Relaxed structures from a DFT study of Ni on Mo's site in MoS2 (R3m)

They can include metastable forms and reference structures, such as a clean host or a free molecule. Learned potentials proposed many of the starting structures, and made any amorphous part.

A periodic cell (Mo15NiS32, charge -2), relaxed in r2SCAN+rVV10:
48
Lattice="6.3508 -3.6667 -6.1949 0 7.3333 -6.1949 6.3508 3.6667 6.1949" pbc="T T T"
S 6.35 -1.691 -7.75
S 4.765 0.969 -7.76
S 7.934 0.969 -7.76
S 6.349 3.685 -7.767
S 7.925 6.406 -7.76
S 1.57 6.387 -7.679
S 11.129 6.385 -7.681
Mo 4.791 -0.844 -6.201
Mo 7.91 -0.843 -6.201
Mo 3.185 1.845 -6.194
Mo 9.514 1.846 -6.194
Mo 6.349 1.875 -6.198
Mo 1.638 4.505 -6.193
Mo 11.06 4.504 -6.193
Mo 4.774 4.58 -6.199
Mo 7.924 4.579 -6.199
Mo 3.212 7.311 -6.193
Mo 6.35 7.318 -6.199
Mo 9.487 7.309 -6.194
S 1.579 6.383 -4.696
S 11.119 6.379 -4.695
S 6.35 -1.701 -4.649
S 4.769 0.964 -4.632
S 7.93 0.965 -4.633
S 3.207 3.649 -4.621
S 9.492 3.649 -4.622
S 6.349 3.687 -4.631
S 4.776 6.404 -4.634
S 7.923 6.403 -4.634
S 4.774 -0.927 -1.565
S 3.147 7.315 -1.573
S 9.551 7.315 -1.572
S 3.133 1.822 -1.541
S 6.35 1.824 -1.55
S 9.567 1.821 -1.541
S 4.755 4.563 -1.549
S 7.944 4.563 -1.549
S 6.349 7.292 -1.543
Mo 4.746 2.733 0
Mo 7.952 2.732 0
Mo 6.35 5.468 0.005
Ni 6.35 10.273 0.014
S 3.133 1.826 1.539
S 6.35 1.823 1.546
S 9.567 1.825 1.538
S 6.349 7.294 1.549
S 4.753 4.562 1.556
S 7.946 4.561 1.556

A periodic cell (Mo15NiS32, charge -2, atomic moments summing to 1.8 μB), relaxed in r2SCAN+rVV10:
48
Lattice="6.3508 -3.6667 -6.1949 0 7.3333 -6.1949 6.3508 3.6667 6.1949" pbc="T T T"
S 4.774 0.954 -7.752
S 7.935 0.953 -7.752
S 3.21 3.666 -7.775
S 6.353 3.689 -7.757
S 9.497 3.664 -7.776
S 6.356 -1.782 -7.703
S 1.583 6.423 -7.703
S 11.119 6.416 -7.707
Mo 4.777 -0.856 -6.182
Mo 7.937 -0.856 -6.182
Mo 3.196 1.862 -6.195
Mo 6.354 1.869 -6.194
Mo 9.512 1.862 -6.195
Mo 1.653 4.543 -6.206
Mo 11.055 4.54 -6.207
Mo 4.772 4.599 -6.203
Mo 7.936 4.598 -6.203
Mo 6.355 7.324 -6.202
S 1.566 6.433 -4.719
S 11.135 6.425 -4.715
S 6.356 -1.75 -4.642
S 4.771 0.965 -4.628
S 7.939 0.965 -4.628
S 3.206 3.675 -4.626
S 6.354 3.697 -4.641
S 9.502 3.673 -4.627
S 4.779 6.422 -4.632
S 7.927 6.419 -4.631
S 4.779 -0.91 -1.576
S 7.928 -0.912 -1.577
S 6.355 7.329 -1.551
S 6.356 1.842 -1.546
S 3.158 1.855 -1.544
S 9.554 1.852 -1.543
S 4.76 4.593 -1.55
S 7.951 4.593 -1.55
Mo 3.242 0.028 -0.005
Mo 9.465 0.023 -0.005
Mo 4.758 2.763 0.001
Mo 7.953 2.762 0.001
Mo 6.355 5.502 -0.002
Ni 6.35 10.353 -0.027
S 6.356 1.837 1.542
S 9.546 1.846 1.549
S 6.354 7.339 1.535
S 3.167 1.849 1.551
S 4.762 4.597 1.552
S 7.948 4.596 1.553

A periodic cell (Mo15NiS32, charge -2, atomic moments summing to 3.5 μB), relaxed in r2SCAN+rVV10:
48
Lattice="6.3508 -3.6667 -6.1949 0 7.3333 -6.1949 6.3508 3.6667 6.1949" pbc="T T T"
S 6.354 3.669 -7.757
S 4.78 0.918 -7.721
S 7.928 0.919 -7.721
S 6.354 -1.894 -7.573
Mo 3.185 1.853 -6.192
Mo 6.355 1.861 -6.175
Mo 9.525 1.853 -6.192
Mo 4.773 4.589 -6.209
Mo 7.937 4.589 -6.208
Mo 3.209 7.31 -6.204
Mo 9.501 7.31 -6.203
Mo 4.781 -0.859 -6.108
Mo 7.929 -0.858 -6.109
S 3.168 3.693 -4.655
S 9.541 3.692 -4.654
S 1.545 6.454 -4.749
S 11.162 6.451 -4.746
S 4.756 0.993 -4.602
S 7.954 0.993 -4.603
S 6.354 3.697 -4.64
S 4.773 6.41 -4.64
S 7.936 6.409 -4.64
S 6.355 -1.631 -4.486
S 4.783 -0.911 -1.567
S 7.926 -0.911 -1.566
S 3.148 7.315 -1.583
S 6.354 7.313 -1.588
S 9.559 7.314 -1.584
S 3.131 1.849 -1.51
S 6.354 1.843 -1.539
S 9.576 1.848 -1.509
S 4.756 4.573 -1.547
S 7.951 4.572 -1.547
Ni 6.352 10.717 -0.25
Mo 4.75 8.225 -0.054
Mo 7.959 8.226 -0.054
Mo 6.355 0 -0.001
Mo 4.759 2.748 0.017
Mo 7.951 2.748 0.017
Mo 6.355 5.497 -0.012
S 6.355 7.355 1.512
S 3.166 1.813 1.569
S 6.354 1.83 1.563
S 9.542 1.813 1.57
S 4.771 4.592 1.559
S 7.938 4.592 1.559
S 4.689 2.707 4.561
S 8.019 2.707 4.56

A periodic cell (Mo15NiS32, atomic moments summing to 1.7 μB), relaxed in r2SCAN+rVV10:
48
Lattice="6.3508 -3.6667 -6.1949 0 7.3333 -6.1949 6.3508 3.6667 6.1949" pbc="T T T"
S 6.375 3.68 -7.746
S 9.555 3.711 -7.689
S 7.989 6.414 -7.695
S 11.298 6.527 -7.465
Mo 3.186 1.842 -6.209
Mo 6.354 1.839 -6.211
Mo 9.532 1.838 -6.184
Mo 4.768 4.589 -6.21
Mo 6.352 7.334 -6.188
Mo 7.934 4.581 -6.149
Mo 11.095 4.574 -6.058
Mo 9.506 7.323 -6.07
S 6.356 -1.935 -4.829
S 1.481 6.481 -4.83
S 7.934 0.9 -4.66
S 4.742 6.417 -4.651
S 4.776 0.926 -4.649
S 9.48 3.616 -4.576
S 3.188 3.676 -4.648
S 6.327 3.656 -4.635
S 7.883 6.405 -4.577
S 10.951 6.31 -4.423
S 1.665 -0.943 -1.628
S 4.83 -0.929 -1.595
S 6.38 1.831 -1.553
S 0.022 1.93 -1.633
S 3.215 1.857 -1.609
S 4.778 4.603 -1.551
S 11.112 4.602 -1.583
S 1.612 4.655 -1.591
S 9.539 7.324 -1.581
S 9.528 1.786 -1.511
S 7.933 4.579 -1.541
S 6.304 7.358 -1.506
Ni 0.442 0.26 -0.255
Mo 3.231 -0.018 -0.078
Mo 1.604 2.804 -0.077
Mo 7.947 2.747 0.019
Mo 4.777 2.756 -0.021
Mo 11.09 2.794 -0.025
Mo 6.352 5.505 0.022
Mo 7.96 8.207 -0.024
S 3.163 1.823 1.489
S 6.339 1.837 1.558
S 9.546 1.865 1.594
S 4.766 4.567 1.563
S 7.956 4.589 1.561
S 6.388 7.329 1.596

A periodic cell (Mo15NiS32, atomic moments summing to 3.4 μB), relaxed in r2SCAN+rVV10:
48
Lattice="6.3508 -3.6667 -6.1949 0 7.3333 -6.1949 6.3508 3.6667 6.1949" pbc="T T T"
S 9.502 3.655 -7.762
S 7.916 6.4 -7.766
S 6.358 -1.86 -7.697
S 6.344 3.659 -7.75
S 1.566 6.445 -7.694
S 11.119 6.424 -7.682
Mo 3.181 1.839 -6.199
Mo 6.349 1.828 -6.196
Mo 9.519 1.834 -6.196
Mo 11.072 4.547 -6.195
Mo 1.609 4.553 -6.197
Mo 4.762 4.583 -6.197
Mo 7.927 4.577 -6.196
Mo 6.348 7.327 -6.197
Mo 9.462 7.32 -6.195
S 6.36 -1.874 -4.711
S 1.557 6.448 -4.709
S 11.105 6.417 -4.694
S 4.765 0.922 -4.633
S 7.939 0.922 -4.631
S 3.183 3.668 -4.633
S 6.344 3.66 -4.641
S 9.501 3.654 -4.629
S 4.773 6.411 -4.63
S 7.914 6.401 -4.625
S 4.778 -0.924 -1.571
S 3.195 1.845 -1.56
S 6.359 1.834 -1.558
S 9.528 1.826 -1.553
S 1.588 4.592 -1.567
S 4.768 4.59 -1.557
S 7.94 4.586 -1.556
S 11.116 4.59 -1.567
S 6.344 7.346 -1.551
S 9.534 7.334 -1.567
Mo 3.234 0.011 -0.006
Ni 0.23 0.13 -0.015
Mo 1.625 2.785 -0.004
Mo 4.776 2.756 -0.004
Mo 7.941 2.751 -0.003
Mo 11.091 2.784 -0.003
Mo 6.352 5.506 -0.003
S 7.941 4.588 1.55
S 6.345 7.344 1.549
S 3.196 1.844 1.554
S 6.357 1.835 1.553
S 9.527 1.829 1.552
S 4.768 4.588 1.553

A periodic cell (Mo15NiS32, charge +2), relaxed in r2SCAN+rVV10:
48
Lattice="6.3508 -3.6667 -6.1949 0 7.3333 -6.1949 6.3508 3.6667 6.1949" pbc="T T T"
S 6.369 3.68 -7.751
S 9.556 3.708 -7.677
S 7.971 6.41 -7.7
S 11.216 6.484 -7.515
Mo 4.787 -0.914 -6.226
Mo 6.359 1.838 -6.215
Mo 1.596 4.604 -6.211
Mo 4.767 4.594 -6.211
Mo 7.922 4.577 -6.148
Mo 9.504 7.3 -6.075
Mo 11.08 4.598 -6.039
S 6.386 -1.932 -4.805
S 1.501 6.51 -4.802
S 4.778 0.909 -4.672
S 7.942 0.896 -4.665
S 3.176 3.686 -4.665
S 4.745 6.428 -4.653
S 9.465 3.597 -4.582
S 6.317 3.654 -4.632
S 7.864 6.406 -4.576
S 10.894 6.275 -4.399
S 1.664 -0.912 -1.63
S 4.829 -0.918 -1.596
S 6.396 1.841 -1.563
S 0.052 1.912 -1.639
S 3.237 1.871 -1.617
S 1.62 4.647 -1.593
S 4.795 4.61 -1.558
S 11.112 4.589 -1.57
S 9.521 7.335 -1.563
S 9.545 1.78 -1.519
S 7.933 4.581 -1.549
S 6.31 7.376 -1.498
Ni 0.357 0.205 -0.253
Mo 3.232 0.01 -0.076
Mo 1.625 2.788 -0.075
Mo 6.354 0.018 0.003
Mo 7.968 2.745 0.014
Mo 4.796 2.763 -0.023
Mo 3.195 5.491 0.008
Mo 6.361 5.517 0.022
Mo 9.52 5.501 -0.014
S 3.187 1.839 1.499
S 6.357 1.848 1.56
S 9.558 1.847 1.592
S 4.782 4.572 1.565
S 7.958 4.587 1.565
S 6.383 7.338 1.607

A periodic cell (Mo15NiS32, charge +2, atomic moments summing to 1.6 μB), relaxed in r2SCAN+rVV10:
48
Lattice="6.3508 -3.6667 -6.1949 0 7.3333 -6.1949 6.3508 3.6667 6.1949" pbc="T T T"
S 4.76 0.933 -7.751
S 7.928 6.402 -7.759
S 6.373 -1.785 -7.74
S 6.343 3.673 -7.749
S 11.171 6.427 -7.666
Mo 4.773 -0.889 -6.2
Mo 7.954 -0.871 -6.207
Mo 6.351 1.845 -6.195
Mo 4.749 4.588 -6.197
Mo 7.937 4.58 -6.193
Mo 3.197 7.322 -6.203
Mo 9.503 7.295 -6.194
S 6.371 -1.797 -4.68
S 11.138 6.407 -4.684
S 1.497 6.463 -4.726
S 4.76 0.93 -4.644
S 7.947 0.938 -4.638
S 3.164 3.669 -4.638
S 6.341 3.675 -4.639
S 9.515 3.654 -4.626
S 4.756 6.414 -4.633
S 7.924 6.403 -4.631
S 4.764 -0.923 -1.57
S 3.18 1.833 -1.565
S 6.36 1.829 -1.566
S 9.55 1.812 -1.555
S 1.599 4.616 -1.562
S 4.769 4.568 -1.561
S 7.942 4.561 -1.56
S 3.17 7.324 -1.56
S 6.343 7.302 -1.559
S 9.515 7.332 -1.561
Mo 6.344 0.007 -0.003
Ni 0.199 0.22 -0.028
Mo 4.77 2.739 -0.006
Mo 7.953 2.729 -0.004
Mo 3.189 5.498 0.001
Mo 6.354 5.478 -0.002
Mo 9.514 5.498 -0.003
Mo 4.754 8.198 0.009
Mo 7.922 8.206 -0.002
S 3.177 1.835 1.549
S 6.358 1.831 1.556
S 9.548 1.817 1.552
S 4.77 4.564 1.558
S 7.943 4.56 1.555
S 6.348 7.298 1.563
S 7.868 2.786 4.704

A periodic cell (Mo15NiS32, charge -4), relaxed in r2SCAN+rVV10:
48
Lattice="6.3508 -3.6667 -6.1949 0 7.3333 -6.1949 6.3508 3.6667 6.1949" pbc="T T T"
S 4.776 0.94 -7.763
S 7.924 0.939 -7.761
S 3.21 3.652 -7.776
S 6.35 3.676 -7.761
S 9.489 3.653 -7.776
S 6.35 -1.778 -7.724
S 1.576 6.426 -7.668
S 11.125 6.427 -7.666
Mo 4.764 -0.853 -6.191
Mo 7.934 -0.853 -6.19
Mo 3.213 1.857 -6.198
Mo 6.349 1.853 -6.201
Mo 9.487 1.858 -6.197
Mo 1.658 4.502 -6.198
Mo 11.041 4.503 -6.197
Mo 4.772 4.579 -6.2
Mo 7.927 4.58 -6.2
Mo 3.269 7.323 -6.19
Mo 6.35 7.284 -6.197
Mo 9.431 7.324 -6.19
S 6.349 -1.768 -4.657
S 1.575 6.421 -4.719
S 11.126 6.422 -4.719
S 4.776 0.947 -4.63
S 7.923 0.948 -4.629
S 3.211 3.653 -4.621
S 6.35 3.676 -4.64
S 9.488 3.654 -4.62
S 4.789 6.392 -4.615
S 7.911 6.392 -4.615
S 4.785 -0.937 -1.582
S 7.914 -0.937 -1.582
S 3.148 1.831 -1.53
S 6.349 1.819 -1.539
S 9.549 1.83 -1.531
S 4.748 4.578 -1.544
S 7.95 4.579 -1.545
S 6.349 7.316 -1.542
Mo 4.748 2.745 0.004
Mo 7.95 2.745 0.003
Mo 6.349 5.491 0.001
Ni 6.349 10.239 0
S 3.151 1.831 1.541
S 6.35 1.818 1.542
S 9.547 1.832 1.54
S 4.747 4.584 1.549
S 7.951 4.583 1.548
S 6.35 7.317 1.539

A periodic cell (Mo15NiS32, charge -4, atomic moments summing to 1.7 μB), relaxed in r2SCAN+rVV10:
48
Lattice="6.3508 -3.6667 -6.1949 0 7.3333 -6.1949 6.3508 3.6667 6.1949" pbc="T T T"
S 7.936 0.973 -7.791
S 6.364 3.675 -7.755
S 9.533 3.704 -7.717
S 7.973 6.409 -7.712
S 11.322 6.532 -7.425
Mo 7.921 -0.863 -6.26
Mo 3.215 7.291 -6.258
Mo 3.21 1.849 -6.205
Mo 6.344 1.835 -6.213
Mo 9.491 1.843 -6.193
Mo 4.765 4.573 -6.211
Mo 7.926 4.575 -6.166
Mo 6.343 7.304 -6.192
Mo 11.074 4.552 -6.094
Mo 9.484 7.323 -6.089
S 6.314 -1.878 -4.775
S 1.509 6.409 -4.787
S 7.914 0.899 -4.654
S 4.74 6.403 -4.652
S 4.771 0.933 -4.632
S 9.474 3.622 -4.592
S 3.195 3.661 -4.635
S 6.329 3.655 -4.642
S 7.881 6.396 -4.59
S 10.96 6.327 -4.454
S 4.808 -0.939 -1.59
S 3.17 1.831 -1.587
S 12.665 1.962 -1.644
S 11.107 4.608 -1.587
S 9.548 7.31 -1.585
S 8.027 9.989 -1.645
S 6.354 1.82 -1.546
S 9.513 1.782 -1.513
S 4.751 4.593 -1.547
S 7.933 4.581 -1.537
S 6.298 7.353 -1.516
Ni 0.503 0.297 -0.247
Mo 4.745 2.74 -0.019
Mo 7.932 2.738 0.015
Mo 11.06 2.82 -0.017
Mo 6.337 5.501 0.013
Mo 7.98 8.168 -0.023
S 3.134 1.81 1.497
S 6.32 1.825 1.548
S 4.74 4.564 1.549
S 9.532 1.852 1.571
S 7.944 4.587 1.551
S 6.372 7.334 1.563

A periodic cell (Mo15NiS32, charge -3, atomic moments summing to 0.9 μB), relaxed in r2SCAN+rVV10:
48
Lattice="6.3508 -3.6667 -6.1949 0 7.3333 -6.1949 6.3508 3.6667 6.1949" pbc="T T T"
S 4.77 0.954 -7.762
S 7.93 0.954 -7.762
S 3.204 3.652 -7.77
S 6.349 3.68 -7.763
S 9.495 3.652 -7.77
S 7.92 6.401 -7.768
S 6.35 -1.728 -7.744
S 1.57 6.409 -7.673
S 11.128 6.408 -7.674
Mo 4.777 -0.848 -6.198
Mo 7.922 -0.848 -6.196
Mo 3.198 1.849 -6.196
Mo 6.349 1.864 -6.2
Mo 9.502 1.85 -6.196
Mo 1.647 4.504 -6.194
Mo 11.052 4.505 -6.194
Mo 4.774 4.58 -6.199
Mo 7.925 4.58 -6.199
Mo 3.242 7.317 -6.191
Mo 6.35 7.304 -6.198
Mo 9.458 7.317 -6.192
S 6.35 -1.73 -4.651
S 1.577 6.402 -4.703
S 11.121 6.4 -4.701
S 4.772 0.955 -4.632
S 7.927 0.956 -4.632
S 3.209 3.651 -4.622
S 6.35 3.68 -4.636
S 9.491 3.651 -4.622
S 4.783 6.398 -4.625
S 7.917 6.398 -4.625
S 4.78 -0.932 -1.573
S 3.14 1.824 -1.536
S 6.349 1.821 -1.546
S 9.559 1.824 -1.537
S 4.752 4.569 -1.547
S 7.947 4.57 -1.547
S 6.349 7.304 -1.541
Mo 4.748 2.737 0.001
Mo 7.951 2.737 0
Mo 6.349 5.478 0.003
Ni 6.349 10.259 0.011
S 3.141 1.827 1.539
S 6.35 1.821 1.543
S 9.558 1.828 1.538
S 6.349 7.304 1.544
S 4.751 4.571 1.552
S 7.948 4.571 1.552

A periodic cell (Mo15NiS32, charge -1, atomic moments summing to 0.9 μB), relaxed in r2SCAN+rVV10:
48
Lattice="6.3508 -3.6667 -6.1949 0 7.3333 -6.1949 6.3508 3.6667 6.1949" pbc="T T T"
S 6.354 3.704 -7.752
S 3.174 3.704 -7.738
S 9.534 3.704 -7.739
S 1.495 6.503 -7.541
S 11.217 6.507 -7.54
Mo 3.189 1.855 -6.21
Mo 6.355 1.853 -6.234
Mo 9.52 1.854 -6.21
Mo 4.771 4.598 -6.182
Mo 7.938 4.598 -6.183
Mo 6.354 7.326 -6.2
Mo 1.648 4.57 -6.125
Mo 11.06 4.571 -6.127
S 6.355 -2.077 -4.955
S 4.788 0.884 -4.695
S 7.922 0.884 -4.696
S 3.233 3.637 -4.601
S 9.477 3.638 -4.603
S 6.355 3.662 -4.642
S 1.68 6.373 -4.565
S 4.794 6.429 -4.612
S 7.915 6.429 -4.612
S 11.026 6.375 -4.568
S 4.776 -0.92 -1.564
S 7.932 -0.92 -1.565
S 3.205 1.83 -1.605
S 6.354 1.834 -1.569
S 9.505 1.831 -1.605
S 4.777 4.619 -1.564
S 7.932 4.62 -1.564
S 1.604 4.651 -1.611
S 11.105 4.651 -1.611
S 6.355 7.391 -1.493
Mo 1.598 2.774 -0.125
Mo 11.111 2.775 -0.125
Mo 3.259 0.046 0.012
Mo 9.448 0.047 0.011
Mo 4.762 2.772 -0.032
Mo 7.947 2.774 -0.032
Mo 6.354 5.521 0.015
Ni 6.353 10.447 0.264
S 3.156 1.881 1.512
S 6.355 1.855 1.522
S 9.553 1.881 1.511
S 4.756 4.592 1.542
S 7.953 4.592 1.542
S 6.353 7.329 1.596
S 6.354 5.676 4.46

A periodic cell (Mo15NiS32, charge -1, atomic moments summing to 2.7 μB), relaxed in r2SCAN+rVV10:
48
Lattice="6.3508 -3.6667 -6.1949 0 7.3333 -6.1949 6.3508 3.6667 6.1949" pbc="T T T"
S 6.354 3.707 -7.76
S 3.166 3.702 -7.743
S 9.542 3.702 -7.744
S 1.486 6.491 -7.569
S 11.222 6.491 -7.569
Mo 3.182 1.857 -6.21
Mo 6.354 1.865 -6.233
Mo 9.526 1.857 -6.21
Mo 4.772 4.595 -6.188
Mo 7.937 4.595 -6.188
Mo 3.229 7.325 -6.174
Mo 9.479 7.325 -6.174
Mo 1.613 4.546 -6.14
Mo 11.095 4.546 -6.141
S 6.355 -1.928 -4.873
S 4.783 0.917 -4.685
S 7.926 0.917 -4.685
S 3.214 3.646 -4.61
S 9.494 3.646 -4.611
S 6.354 3.668 -4.643
S 1.648 6.377 -4.578
S 4.797 6.416 -4.617
S 7.912 6.416 -4.617
S 11.06 6.375 -4.577
S 0.004 2.045 -1.727
S 4.772 -0.922 -1.562
S 7.937 -0.922 -1.561
S 3.173 1.813 -1.581
S 6.354 1.832 -1.572
S 9.536 1.813 -1.581
S 4.771 4.594 -1.565
S 7.937 4.594 -1.564
S 1.605 4.669 -1.609
S 11.103 4.669 -1.609
S 6.354 7.35 -1.518
Mo 1.579 2.817 -0.107
Mo 11.13 2.816 -0.107
Mo 6.354 0.003 -0.005
Mo 4.76 2.754 -0.025
Mo 7.949 2.754 -0.025
Mo 6.354 5.498 0.007
Ni 6.354 10.537 0.236
S 6.355 1.849 1.533
S 3.131 1.865 1.506
S 9.578 1.864 1.506
S 4.755 4.575 1.543
S 7.953 4.575 1.543
S 6.354 7.299 1.588

A periodic cell (Mo15NiS32, charge -1, atomic moments summing to 4.3 μB), relaxed in r2SCAN+rVV10:
48
Lattice="6.3508 -3.6667 -6.1949 0 7.3333 -6.1949 6.3508 3.6667 6.1949" pbc="T T T"
S 6.349 3.648 -7.752
S 4.774 6.391 -7.759
S 7.926 6.391 -7.759
S 6.35 -1.845 -7.715
S 1.587 6.402 -7.714
S 11.113 6.402 -7.715
Mo 6.349 1.821 -6.197
Mo 1.612 4.544 -6.196
Mo 11.087 4.544 -6.196
Mo 4.768 4.564 -6.197
Mo 7.931 4.564 -6.197
Mo 3.215 7.31 -6.193
Mo 6.35 7.31 -6.195
Mo 9.485 7.31 -6.194
Ni 12.699 7.327 -6.19
S 6.35 -1.844 -4.672
S 1.588 6.401 -4.671
S 11.11 6.4 -4.67
S 4.764 0.914 -4.633
S 7.935 0.914 -4.634
S 3.187 3.645 -4.635
S 6.35 3.65 -4.641
S 9.512 3.645 -4.635
S 4.775 6.39 -4.631
S 7.925 6.39 -4.631
S 6.35 1.814 -1.553
S 1.584 4.578 -1.562
S 4.761 4.566 -1.554
S 7.938 4.566 -1.553
S 11.115 4.578 -1.562
S 3.162 7.312 -1.563
S 6.349 7.325 -1.55
S 9.537 7.312 -1.563
S 3.168 1.813 -1.549
S 9.53 1.813 -1.549
Mo 4.762 2.732 0
Mo 7.937 2.733 0.001
Mo 1.599 2.765 0.001
Mo 11.101 2.765 0.001
Mo 3.166 5.488 -0.002
Mo 6.349 5.486 -0.001
Mo 9.533 5.487 -0.002
S 6.349 7.325 1.549
S 3.171 1.815 1.553
S 6.35 1.815 1.555
S 9.529 1.815 1.553
S 4.761 4.568 1.554
S 7.938 4.568 1.554

A periodic cell (Mo15NiS32, charge +1, atomic moments summing to 0.9 μB), relaxed in r2SCAN+rVV10:
48
Lattice="6.3508 -3.6667 -6.1949 0 7.3333 -6.1949 6.3508 3.6667 6.1949" pbc="T T T"
S 6.372 3.685 -7.755
S 9.557 3.708 -7.694
S 7.991 6.416 -7.697
S 11.274 6.503 -7.48
Mo 4.783 -0.892 -6.223
Mo 6.361 1.847 -6.216
Mo 4.768 4.594 -6.214
Mo 7.931 4.58 -6.155
Mo 11.097 4.578 -6.066
Mo 9.525 7.289 -6.057
S 6.399 -1.894 -4.809
S 1.482 6.508 -4.827
S 4.782 0.923 -4.663
S 7.946 0.914 -4.664
S 3.179 3.684 -4.662
S 4.744 6.426 -4.658
S 9.48 3.612 -4.583
S 6.324 3.661 -4.636
S 7.868 6.402 -4.582
S 10.927 6.292 -4.418
S 0.049 1.959 -1.653
S 1.656 -0.916 -1.63
S 4.83 -0.92 -1.597
S 6.398 1.837 -1.564
S 3.233 1.868 -1.617
S 4.791 4.606 -1.56
S 11.116 4.599 -1.575
S 1.623 4.667 -1.598
S 9.524 7.334 -1.57
S 9.56 1.78 -1.507
S 7.94 4.57 -1.547
S 6.317 7.354 -1.514
Ni 0.416 0.282 -0.25
Mo 3.232 -0.004 -0.081
Mo 1.625 2.817 -0.083
Mo 6.358 0.015 0
Mo 7.965 2.737 0.018
Mo 4.795 2.76 -0.026
Mo 3.195 5.504 0.006
Mo 6.361 5.505 0.017
Mo 9.531 5.504 -0.016
Mo 7.937 8.235 -0.02
S 3.181 1.837 1.487
S 6.354 1.842 1.559
S 9.572 1.856 1.594
S 4.778 4.57 1.56
S 7.961 4.582 1.561
S 6.388 7.327 1.596

A periodic cell (Mo15NiS32, charge +1, atomic moments summing to 2.5 μB), relaxed in r2SCAN+rVV10:
48
Lattice="6.3508 -3.6667 -6.1949 0 7.3333 -6.1949 6.3508 3.6667 6.1949" pbc="T T T"
S 4.769 0.935 -7.764
S 3.195 3.662 -7.767
S 6.357 -1.811 -7.73
S 6.371 3.675 -7.743
S 1.612 6.413 -7.74
S 11.26 6.506 -7.572
Mo 3.182 1.84 -6.202
Mo 6.358 1.839 -6.197
Mo 4.772 4.588 -6.2
Mo 7.952 4.591 -6.179
Mo 11.113 4.557 -6.155
Mo 3.224 7.314 -6.225
Mo 9.489 7.346 -6.153
S 6.349 -1.876 -4.739
S 1.552 6.44 -4.737
S 4.769 0.932 -4.638
S 7.945 0.921 -4.64
S 3.19 3.669 -4.64
S 6.354 3.669 -4.638
S 9.52 3.657 -4.61
S 4.768 6.413 -4.635
S 7.921 6.415 -4.609
S 11.117 6.424 -4.634
S 4.802 -0.926 -1.578
S 3.186 1.841 -1.575
S 6.357 1.834 -1.56
S 1.605 4.619 -1.566
S 4.767 4.588 -1.557
S 7.939 4.582 -1.556
S 7.958 -0.917 -1.547
S 9.521 1.828 -1.545
S 6.341 7.334 -1.547
S 3.19 7.351 -1.541
Ni 0.335 0.187 -0.09
Mo 6.353 0.005 0.002
Mo 1.598 2.791 -0.025
Mo 4.768 2.751 -0.01
Mo 7.937 2.752 0.003
Mo 11.078 2.795 -0.007
Mo 3.187 5.508 0.007
Mo 6.353 5.499 0.001
Mo 7.96 8.204 -0.011
S 3.173 1.83 1.532
S 6.343 1.839 1.557
S 9.521 1.855 1.572
S 4.769 4.574 1.558
S 7.945 4.588 1.554
S 6.367 7.323 1.567

A periodic cell (Mo15NiS32, charge -3, atomic moments summing to 0.9 μB), relaxed in r2SCAN+rVV10:
48
Lattice="6.3508 -3.6667 -6.1949 0 7.3333 -6.1949 6.3508 3.6667 6.1949" pbc="T T T"
S 4.783 0.974 -7.8
S 6.377 3.703 -7.758
S 3.196 3.71 -7.744
S 1.512 6.525 -7.535
S 11.243 6.523 -7.538
Mo 3.227 1.862 -6.209
Mo 6.379 1.852 -6.234
Mo 9.531 1.863 -6.21
Mo 4.797 4.597 -6.187
Mo 7.961 4.598 -6.189
Mo 6.379 7.311 -6.196
Mo 1.666 4.553 -6.131
Mo 11.091 4.553 -6.133
S 6.378 -2.021 -4.915
S 4.816 0.901 -4.681
S 7.942 0.903 -4.681
S 3.253 3.644 -4.606
S 9.504 3.645 -4.608
S 6.379 3.663 -4.647
S 1.694 6.384 -4.563
S 4.825 6.417 -4.606
S 7.934 6.418 -4.607
S 11.062 6.384 -4.566
S 0.028 1.984 -1.713
S 4.797 -0.917 -1.566
S 7.957 -0.917 -1.567
S 3.217 1.829 -1.572
S 6.377 1.835 -1.556
S 9.539 1.83 -1.574
S 1.622 4.64 -1.605
S 4.794 4.613 -1.556
S 7.963 4.614 -1.556
S 3.208 7.376 -1.551
S 6.378 7.381 -1.506
Mo 1.625 2.791 -0.09
Mo 11.134 2.791 -0.092
Mo 3.292 0.031 0.028
Mo 9.466 0.031 0.025
Mo 4.785 2.768 -0.016
Mo 7.973 2.768 -0.018
Mo 6.379 5.521 0.011
Ni 6.378 10.421 0.249
S 6.38 1.848 1.535
S 3.178 1.882 1.525
S 9.58 1.88 1.522
S 4.777 4.597 1.542
S 7.981 4.596 1.542
S 6.377 7.327 1.582

A periodic cell (Mo15NiS32, charge -3, atomic moments summing to 0.9 μB), relaxed in r2SCAN+rVV10:
48
Lattice="6.3508 -3.6667 -6.1949 0 7.3333 -6.1949 6.3508 3.6667 6.1949" pbc="T T T"
S 6.355 -1.724 -7.791
S 4.768 0.96 -7.769
S 7.94 0.96 -7.769
S 3.197 3.678 -7.765
S 6.354 3.694 -7.764
S 9.51 3.678 -7.765
S 1.558 6.46 -7.654
S 11.15 6.459 -7.653
Mo 4.767 -0.867 -6.22
Mo 7.943 -0.866 -6.219
Mo 3.196 1.858 -6.202
Mo 6.355 1.866 -6.21
Mo 9.514 1.858 -6.202
Mo 1.65 4.55 -6.186
Mo 4.778 4.597 -6.2
Mo 7.932 4.596 -6.199
Mo 11.06 4.55 -6.186
Mo 6.355 7.315 -6.201
S 6.355 -1.791 -4.689
S 1.597 6.427 -4.678
S 11.111 6.426 -4.676
S 4.777 0.943 -4.649
S 7.932 0.944 -4.649
S 3.211 3.664 -4.626
S 6.354 3.684 -4.642
S 9.498 3.664 -4.625
S 4.79 6.416 -4.62
S 7.919 6.416 -4.62
S 4.782 -0.914 -1.578
S 7.927 -0.914 -1.577
S 3.166 1.847 -1.552
S 6.354 1.836 -1.556
S 9.541 1.847 -1.552
S 4.765 4.595 -1.554
S 7.942 4.595 -1.555
S 6.353 7.346 -1.538
Mo 3.257 0.017 0.006
Mo 9.453 0.017 0.006
Mo 4.763 2.758 -0.006
Mo 7.946 2.758 -0.007
Mo 6.355 5.508 0.002
Ni 6.354 10.341 0.051
S 6.355 1.838 1.545
S 3.16 1.859 1.537
S 9.549 1.86 1.537
S 4.762 4.591 1.55
S 7.947 4.591 1.55
S 6.354 7.336 1.549
